Relaxed structures: WN2

In WN2, one N atom in 16 was replaced by As or Se. All runs used one cell of 24 atoms, in which the atoms and the lattice relaxed.

WN2 (Fd-3m), relaxed in r2SCAN (our DFT code):
{"group": "Fd-3m", "origin": 2, "cell": {"a": 8.504}, "sites": [["N", "16d", 0, 0, 0.5], ["W", "8b", 0.125, 0.125, 0.625]]}

WN2 (Fd-3m), relaxed in r2SCAN+rVV10 (our DFT code):
{"group": "Fd-3m", "origin": 2, "cell": {"a": 8.496}, "sites": [["N", "16d", 0, 0, 0.5], ["W", "8b", 0.125, 0.125, 0.625]]}

WN2 (Fd-3m), relaxed in MS0 (VASP):
{"group": "Fd-3m", "origin": 2, "cell": {"a": 8.522}, "sites": [["N", "16d", 0, 0, 0.5], ["W", "8b", 0.125, 0.125, 0.625]]}

WN2 (Fd-3m), relaxed in HSE06 (VASP):
{"group": "Fd-3m", "origin": 2, "cell": {"a": 8.49}, "sites": [["N", "16d", 0, 0, 0.5], ["W", "8b", 0.125, 0.125, 0.625]]}

As substituting for N in WN2 (Fd-3m), 1 in 16, relaxed in r2SCAN (our DFT code):
{"group": "R-3m", "cell": {"a": 12.014, "c": 15.442}, "sites": [["As", "3b", 0, 0, 0.5], ["N", "9d", 0, 0.5, 0.5], ["N", "18f", 0, 0.2499, 0], ["N", "18h", 0.0844, 0.1689, 0.6824], ["W", "6c", 0, 0, 0.3507], ["W", "18h", 0.0055, 0.5028, 0.62]]}

As substituting for N in WN2 (Fd-3m), 1 in 16, relaxed in PBEsol (our DFT code):
{"group": "R-3m", "cell": {"a": 12.032, "c": 15.427}, "sites": [["As", "3b", 0, 0, 0.5], ["N", "9d", 0, 0.5, 0.5], ["N", "18f", 0, 0.2497, 0], ["N", "18h", 0.0846, 0.1692, 0.6818], ["W", "6c", 0, 0, 0.3506], ["W", "18h", 0.0057, 0.5028, 0.6202]]}

As substituting for N in WN2 (Fd-3m), 1 in 16, relaxed in r2SCAN+rVV10 (our DFT code):
{"group": "R-3m", "cell": {"a": 11.999, "c": 15.433}, "sites": [["As", "3b", 0, 0, 0.5], ["N", "9d", 0, 0.5, 0.5], ["N", "18f", 0, 0.2499, 0], ["N", "18h", 0.0844, 0.1689, 0.6825], ["W", "6c", 0, 0, 0.3507], ["W", "18h", 0.0056, 0.5028, 0.62]]}

As substituting for N in WN2 (Fd-3m), 1 in 16, relaxed in MS0 (VASP):
{"group": "R-3m", "cell": {"a": 12.048, "c": 15.451}, "sites": [["As", "3b", 0, 0, 0.5], ["N", "9d", 0, 0.5, 0.5], ["N", "18f", 0, 0.2496, 0], ["N", "18h", 0.0846, 0.1691, 0.6817], ["W", "6c", 0, 0, 0.3508], ["W", "18h", 0.0056, 0.5028, 0.6202]]}

As substituting for N in WN2 (Fd-3m), 1 in 16, relaxed in HSE06 (VASP):
{"group": "R-3m", "cell": {"a": 12.001, "c": 15.399}, "sites": [["As", "3b", 0, 0, 0.5], ["N", "9d", 0, 0.5, 0.5], ["N", "18f", 0, 0.2497, 0], ["N", "18h", 0.0845, 0.1691, 0.6819], ["W", "6c", 0, 0, 0.3507], ["W", "18h", 0.0056, 0.5028, 0.6201]]}

Se substituting for N in WN2 (Fd-3m), 1 in 16, relaxed in r2SCAN (our DFT code):
24
Lattice="5.9017 -5.8735 0.1014 5.9991 5.9727 0.0187 0.0858 -0.0576 8.3264" pbc="T T T"
W 5.82 0.166 0.215
N 5.188 -4.317 0.888
N 5.817 -1.418 1.176
N 5.896 4.577 1.209
N 6.062 1.604 1.353
W 5.875 -3.042 1.986
Se 2.326 2.161 2.006
W 6.237 3.148 2.328
N 7.942 3.242 3.04
N 4.921 -2.974 3.535
N 5.01 3.121 3.728
W 3.253 2.917 4.143
W 3.229 -2.895 4.327
N 8.502 -1.419 4.968
N 8.96 1.542 5.324
N 3.042 1.561 5.333
N 3.145 -1.44 5.453
W 8.749 -0.052 6.219
W 2.929 0.088 6.451
N 10.233 -0.414 7.246
N 1.284 0.053 7.297
N 7.267 0.058 7.308
N 4.283 0.232 7.686
W 11.636 -0.019 8.385

Se substituting for N in WN2 (Fd-3m), 1 in 16, relaxed in r2SCAN+rVV10 (our DFT code):
24
Lattice="5.8054 -5.8276 0.0874 5.9096 5.9337 -0.0171 0.0507 -0.0729 8.2257" pbc="T T T"
W 5.709 0.184 0.222
N 5.014 -4.288 0.86
N 5.737 -1.42 1.147
N 5.8 4.548 1.165
N 6.054 1.587 1.371
W 5.814 -3.054 1.933
Se 2.356 2.071 1.865
W 6.187 3.156 2.308
N 7.906 3.315 2.968
N 4.959 -2.981 3.537
N 4.968 3.137 3.715
W 3.192 2.879 4.022
W 3.254 -2.868 4.3
N 8.255 -1.423 4.766
N 2.969 1.545 5.232
N 8.811 1.515 5.204
N 3.179 -1.447 5.464
W 8.511 -0.088 6.051
W 2.836 0.103 6.386
N 9.945 -0.513 7.117
N 1.149 0.041 7.135
N 7.014 0.063 7.109
N 4.089 0.316 7.712
W 11.351 -0.041 8.22

Se substituting for N in WN2 (Fd-3m), 1 in 16, relaxed in MS0 (VASP):
24
Lattice="5.9115 -5.8858 0.0953 6.0114 5.9874 0.0169 0.0803 -0.0546 8.342" pbc="T T T"
W 5.832 0.175 0.209
N 5.2 -4.32 0.877
N 5.838 -1.414 1.171
N 5.905 4.591 1.212
N 6.084 1.614 1.35
W 5.886 -3.043 1.982
Se 2.325 2.172 2.015
W 6.249 3.159 2.332
N 7.957 3.261 3.046
N 4.934 -2.974 3.538
N 5.019 3.121 3.734
W 3.256 2.921 4.152
W 3.238 -2.899 4.333
N 8.509 -1.424 4.969
N 8.979 1.543 5.32
N 3.038 1.557 5.338
N 3.156 -1.449 5.472
W 8.757 -0.05 6.221
W 2.927 0.085 6.465
N 10.239 -0.413 7.257
N 1.275 0.046 7.305
N 7.267 0.071 7.305
N 4.279 0.244 7.707
W 11.649 -0.013 8.393

Se substituting for N in WN2 (Fd-3m), 1 in 16, relaxed in HSE06 (VASP):
24
Lattice="5.9382 -5.8821 0.0951 6.0299 5.9753 0.0386 0.0953 -0.0391 8.3582" pbc="T T T"
W 5.861 0.16 0.2
N 5.292 -4.318 0.884
N 5.845 -1.406 1.185
N 5.928 4.581 1.23
N 6.082 1.61 1.328
W 5.893 -3.026 1.999
Se 2.301 2.205 2.076
W 6.254 3.134 2.327
N 7.933 3.218 3.087
N 4.883 -2.971 3.51
N 5.006 3.09 3.707
W 3.271 2.932 4.196
W 3.213 -2.892 4.333
N 8.618 -1.404 5.043
N 3.152 -1.425 5.442
N 3.061 1.57 5.375
N 9.001 1.565 5.378
W 8.832 -0.026 6.28
W 2.966 0.083 6.471
N 10.328 -0.348 7.302
N 1.333 0.045 7.34
N 7.345 0.055 7.361
N 4.349 0.214 7.674
W 11.747 -0.004 8.43

Se substituting for N in WN2 (Fd-3m), 1 in 16, relaxed in PBEsol (SIESTA):
24
Lattice="5.8794 -5.8781 0.0954 5.9793 5.9798 -0.0004 0.0681 -0.0668 8.3138" pbc="T T T"
W 5.792 0.177 0.221
N 5.119 -4.314 0.881
N 5.817 -1.425 1.168
N 5.87 4.585 1.195
N 6.079 1.607 1.37
Se 2.358 2.118 1.934
W 5.886 -3.063 1.974
W 6.233 3.169 2.335
N 7.958 3.291 3.013
N 4.973 -2.98 3.56
N 5.007 3.142 3.747
W 3.225 2.906 4.089
W 3.261 -2.898 4.328
N 8.398 -1.436 4.889
N 8.929 1.527 5.278
N 3.01 1.552 5.296
N 3.166 -1.457 5.484
W 8.669 -0.077 6.158
W 2.89 0.093 6.447
N 10.136 -0.471 7.212
N 7.178 0.067 7.243
N 1.219 0.048 7.255
N 4.204 0.273 7.734
W 11.538 -0.027 8.346
